Relaxed structures: NiCuAl2

A uniaxial stress strained NiCuAl2 along [001]. Positive strain is tensile. The atoms and the rest of the lattice relaxed, so that the only stress is the imposed one.

NiCuAl2 (P4/mmm), +1% uniaxial strain along [001], relaxed in PBEsol:
{"group": "P4/mmm", "cell": {"a": 2.873, "c": 5.946}, "sites": [["Al", "2g", 0, 0, 0.2385], ["Cu", "1d", 0.5, 0.5, 0.5], ["Ni", "1c", 0.5, 0.5, 0]]}

NiCuAl2 (P4/mmm), +2% uniaxial strain along [001], relaxed in PBEsol:
{"group": "P4/mmm", "cell": {"a": 2.862, "c": 6.005}, "sites": [["Al", "2g", 0, 0, 0.2382], ["Cu", "1d", 0.5, 0.5, 0.5], ["Ni", "1c", 0.5, 0.5, 0]]}

NiCuAl2 (P4/mmm), +3% uniaxial strain along [001], relaxed in PBEsol:
{"group": "P4/mmm", "cell": {"a": 2.852, "c": 6.064}, "sites": [["Al", "2g", 0, 0, 0.2379], ["Cu", "1d", 0.5, 0.5, 0.5], ["Ni", "1c", 0.5, 0.5, 0]]}

NiCuAl2 (P4/mmm), +3% uniaxial strain along [001], other dimensions held, relaxed in PBEsol:
{"group": "P4/mmm", "cell": {"a": 2.885, "c": 6.064}, "sites": [["Al", "2g", 0, 0, 0.2374], ["Cu", "1d", 0.5, 0.5, 0.5], ["Ni", "1c", 0.5, 0.5, 0]]}
